Relaxed structures: KMnF4

Films of KMnF4 with (010) faces were cut to different thicknesses. Each has the bulk's composition, and bare surfaces. The in-plane lattice was held at the bulk's, and all atoms relaxed.

KMnF4 (P21/c), spin-polarized, relaxed in HSE06:
{"group": "P2_1/c", "cell": {"a": 5.852, "b": 7.749, "c": 7.786, "beta": 90.84}, "sites": [["F", "4e", 0.0958, 0.5191, 0.2295], ["F", "4e", 0.1145, 0.2265, 0.0038], ["F", "4e", 0.2852, 0.5763, 0.5534], ["F", "4e", 0.2861, 0.5561, 0.9345], ["K", "4e", 0.494, 0.1934, 0.2447], ["Mn", "2a", 0, 0, 0], ["Mn", "2c", 0, 0, 0.5]]}

KMnF4 (P21/c), spin-polarized, relaxed in PBEsol:
{"group": "P2_1/c", "cell": {"a": 5.756, "b": 7.694, "c": 7.731, "beta": 90.72}, "sites": [["F", "4e", 0.0949, 0.5189, 0.2318], ["F", "4e", 0.1166, 0.2283, 0.0028], ["F", "4e", 0.29, 0.5769, 0.5546], ["F", "4e", 0.291, 0.5599, 0.9352], ["K", "4e", 0.4913, 0.1917, 0.2458], ["Mn", "2a", 0, 0, 0], ["Mn", "2c", 0, 0, 0.5]]}

KMnF4 (P21/c), spin-polarized, relaxed in r2SCAN+rVV10:
{"group": "P2_1/c", "cell": {"a": 5.671, "b": 7.618, "c": 7.685, "beta": 90.49}, "sites": [["F", "4e", 0.0977, 0.5205, 0.2338], ["F", "4e", 0.1235, 0.2312, 0.0008], ["F", "4e", 0.2921, 0.5792, 0.5562], ["F", "4e", 0.2931, 0.5653, 0.9337], ["K", "4e", 0.4831, 0.1934, 0.2475], ["Mn", "2a", 0, 0, 0], ["Mn", "2c", 0, 0, 0.5]]}

The (010) surface of KMnF4 (P21/c), 3.8 Å film, spin-polarized, relaxed in HSE06:
12
Lattice="7.788 -0.0096 0 -0.0804 5.8517 0 0 0 16.5134" pbc="T T F"
F 7.197 1.283 7.12
F 7.333 4.515 7.077
F 2.251 0.163 7.484
K 1.598 2.892 7.526
F 3.919 4.165 7.676
Mn 0 0 8.257
Mn 3.894 -0.005 8.257
F 3.788 1.677 8.837
K 6.11 2.95 8.988
F 5.456 5.68 9.029
F 0.375 1.327 9.436
F 0.51 4.559 9.393

The (010) surface of KMnF4 (P21/c), 3.8 Å film, spin-polarized, relaxed in PBEsol:
12
Lattice="7.7313 0 0 -0.0728 5.7553 0 0 0 16.5134" pbc="T T F"
F 7.179 1.295 7.107
F 7.283 4.436 7.072
F 2.202 0.126 7.513
K 1.599 2.854 7.561
F 3.937 4.083 7.648
Mn 0 0 8.257
Mn 3.866 0 8.257
F 3.721 1.672 8.865
K 6.06 2.901 8.953
F 5.456 5.629 9
F 0.375 1.319 9.442
F 0.479 4.461 9.407

The (010) surface of KMnF4 (P21/c), 3.8 Å film, spin-polarized, relaxed in r2SCAN:
12
Lattice="7.7229 0.0071 0 -0.0674 5.7435 0 0 0 16.5134" pbc="T T F"
F 7.144 1.306 7.115
F 7.244 4.426 7.082
F 2.198 0.11 7.496
K 1.598 2.853 7.514
F 3.959 4.072 7.657
Mn 0 0 8.257
Mn 3.861 0.004 8.257
F 3.696 1.679 8.856
K 6.057 2.897 8.999
F 5.458 5.641 9.018
F 0.412 1.324 9.432
F 0.511 4.445 9.398

The (010) surface of KMnF4 (P21/c), 7.7 Å film, spin-polarized, relaxed in HSE06:
24
Lattice="7.788 -0.0096 0 -0.0804 5.8517 0 0 0 20.3601" pbc="T T F"
F 0.226 0.769 6.586
K 1.7 2.905 6.951
F 7.363 4.244 7.551
F 4.252 4.202 7.686
F 2.047 5.302 8.15
Mn 0.021 0.039 8.223
Mn 3.806 5.787 8.403
F 5.656 0.453 8.454
F 3.382 1.661 8.611
F 0.395 1.664 8.986
K 5.841 2.935 9.44
F 7.662 5.097 9.976
F 3.768 5.101 10.384
K 1.947 2.94 10.92
F 4.289 1.659 11.374
F 7.276 1.657 11.749
F 1.762 0.458 11.906
Mn 7.7 5.782 11.957
Mn 3.915 0.035 12.137
F 5.941 5.297 12.21
F 0.358 4.206 12.674
F 3.469 4.248 12.809
K 5.594 2.9 13.41
F 4.12 0.764 13.774

The (010) surface of KMnF4 (P21/c), 7.7 Å film, spin-polarized, relaxed in PBEsol:
24
Lattice="7.7313 0 0 -0.0728 5.7553 0 0 0 20.3601" pbc="T T F"
F 0.196 0.77 6.607
K 1.72 2.852 6.999
F 7.308 4.158 7.557
F 4.208 4.121 7.655
Mn 0.018 0.034 8.239
F 2.011 5.241 8.165
Mn 3.788 5.701 8.413
F 5.646 0.434 8.473
F 3.373 1.676 8.67
F 0.405 1.652 9.001
K 5.79 2.904 9.438
F 7.622 4.988 9.982
F 3.757 4.988 10.378
K 1.924 2.904 10.922
F 4.27 1.652 11.359
F 7.238 1.676 11.69
F 1.78 0.434 11.887
Mn 7.654 5.701 11.947
Mn 3.884 0.033 12.121
F 5.877 5.241 12.195
F 0.343 4.121 12.705
F 3.443 4.158 12.803
K 5.586 2.852 13.361
F 4.062 0.77 13.753

The (010) surface of KMnF4 (P21/c), 7.7 Å film, spin-polarized, relaxed in r2SCAN:
24
Lattice="7.7229 0.0071 0 -0.0674 5.7435 0 0 0 20.3601" pbc="T T F"
F 0.204 0.76 6.592
K 1.723 2.85 6.968
F 7.29 4.145 7.56
F 4.221 4.119 7.661
Mn 0.013 0.031 8.234
F 2.015 5.221 8.175
Mn 3.788 5.695 8.423
F 5.639 0.449 8.496
F 3.356 1.681 8.689
F 0.41 1.652 8.995
K 5.788 2.922 9.49
F 7.627 4.975 9.987
F 3.765 4.972 10.373
K 1.926 2.918 10.87
F 4.271 1.656 11.365
F 7.217 1.684 11.671
F 1.778 0.446 11.864
Mn 7.65 5.699 11.937
Mn 3.874 0.034 12.126
F 5.876 5.225 12.186
F 0.359 4.115 12.699
F 3.429 4.141 12.8
K 5.584 2.854 13.392
F 4.066 0.763 13.768

The (010) surface of KMnF4 (P21/c), 11.5 Å film, spin-polarized, relaxed in HSE06:
36
Lattice="7.788 -0.0096 0 -0.0804 5.8517 0 0 0 24.2068" pbc="T T F"
F 0.452 0.518 6.594
K 1.677 2.816 6.901
F 4.212 4.09 7.643
F 7.357 4.109 7.623
F 5.604 0.409 8.23
Mn -0.065 5.776 8.252
F 2.04 5.072 8.435
Mn 3.789 5.669 8.386
F 3.318 1.529 8.617
F 0.36 1.597 8.907
K 5.834 2.824 9.457
F 7.463 5.121 10.011
F 3.983 5.045 10.389
K 1.89 2.931 10.682
F 4.283 1.627 11.431
F 1.8 0.422 11.747
F 7.302 1.672 11.653
Mn 0 0 12.103
Mn 3.894 -0.005 12.103
F 5.908 5.421 12.46
F 0.406 4.17 12.554
F 3.425 4.216 12.776
K 5.818 2.911 13.525
F 3.724 0.797 13.818
F 0.245 0.722 14.196
K 1.874 3.018 14.749
F 7.347 4.245 15.3
F 4.389 4.313 15.59
Mn 3.918 0.173 15.821
F 5.667 0.77 15.772
Mn 7.773 0.066 15.955
F 2.103 5.433 15.976
F 0.35 1.733 16.584
F 3.495 1.753 16.563
K 6.03 3.026 17.306
F 7.256 5.324 17.613

The (010) surface of KMnF4 (P21/c), 11.5 Å film, spin-polarized, relaxed in PBEsol:
36
Lattice="7.7313 0 0 -0.0728 5.7553 0 0 0 24.2068" pbc="T T F"
F 0.447 0.509 6.623
K 1.697 2.767 6.955
F 4.174 4.002 7.64
F 7.3 4.019 7.639
F 5.592 0.392 8.254
Mn -0.058 5.67 8.278
Mn 3.772 5.578 8.409
F 2.012 4.991 8.477
F 3.311 1.538 8.677
F 0.374 1.581 8.937
K 5.788 2.783 9.473
F 7.413 5.017 10.032
F 3.979 4.943 10.398
K 1.877 2.908 10.697
F 4.261 1.631 11.431
F 7.245 1.679 11.624
F 1.799 0.409 11.737
Mn 0 0 12.103
Mn 3.866 0 12.103
F 5.86 5.346 12.47
F 0.413 4.077 12.583
F 3.398 4.124 12.776
K 5.781 2.848 13.51
F 3.68 0.812 13.809
F 0.246 0.738 14.175
K 1.871 2.973 14.733
F 7.285 4.174 15.27
F 4.348 4.217 15.53
F 5.647 0.764 15.73
Mn 3.887 0.177 15.798
Mn 7.717 0.085 15.929
F 2.066 5.363 15.953
F 0.359 1.736 16.567
F 3.484 1.754 16.567
K 5.962 2.989 17.252
F 7.212 5.246 17.584

The (010) surface of KMnF4 (P21/c), 11.5 Å film, spin-polarized, relaxed in r2SCAN:
36
Lattice="7.7229 0.0071 0 -0.0674 5.7435 0 0 0 24.2068" pbc="T T F"
F 0.508 0.484 6.638
K 1.71 2.783 6.946
F 4.169 4.002 7.636
F 7.288 4.012 7.663
F 5.586 0.411 8.246
Mn -0.052 5.66 8.295
Mn 3.773 5.573 8.427
F 2.016 4.969 8.541
F 3.301 1.543 8.709
F 0.378 1.587 8.944
K 5.779 2.794 9.505
F 7.379 5.022 10.06
F 4.029 4.92 10.395
K 1.884 2.925 10.684
F 4.263 1.635 11.432
F 7.244 1.686 11.617
F 1.809 0.388 11.69
Mn 0 0 12.103
Mn 3.861 0.004 12.103
F 5.846 5.363 12.517
F 0.412 4.065 12.59
F 3.392 4.116 12.775
K 5.772 2.826 13.522
F 3.627 0.831 13.812
F 0.277 0.729 14.147
K 1.877 2.957 14.702
F 7.278 4.163 15.263
F 4.355 4.208 15.498
F 5.639 0.782 15.665
Mn 3.883 0.178 15.78
Mn 7.707 0.091 15.912
F 2.07 5.34 15.961
F 0.367 1.738 16.544
F 3.486 1.749 16.571
K 5.946 2.968 17.261
F 7.148 5.267 17.569

The (010) surface of KMnF4 (P21/c), 11.5 Å film, spin-polarized, relaxed in r2SCAN+rVV10:
36
Lattice="7.6861 0.0185 0 -0.0585 5.671 0 0 0 24.2068" pbc="T T F"
F 0.557 0.452 6.669
K 1.723 2.755 6.965
F 4.157 3.945 7.635
F 7.251 3.949 7.684
F 5.565 0.42 8.251
Mn -0.039 5.577 8.319
Mn 3.766 5.502 8.452
F 2.017 4.883 8.606
F 3.282 1.538 8.755
F 0.39 1.572 8.967
K 5.753 2.765 9.532
F 7.33 4.953 10.083
F 4.057 4.843 10.404
K 1.881 2.907 10.69
F 4.25 1.636 11.433
F 7.207 1.69 11.601
F 1.806 0.371 11.656
Mn 0 0 12.103
Mn 3.843 0.009 12.103
F 0.421 4 12.606
F 5.821 5.318 12.551
F 3.377 4.054 12.774
K 5.746 2.782 13.516
F 3.57 0.846 13.803
F 0.298 0.736 14.124
K 1.874 2.925 14.674
F 7.238 4.118 15.24
F 4.346 4.151 15.452
F 5.611 0.807 15.6
Mn 3.862 0.187 15.755
Mn 7.666 0.112 15.888
F 2.062 5.269 15.955
F 0.377 1.741 16.523
F 3.47 1.745 16.571
K 5.905 2.934 17.241
F 7.07 5.237 17.538
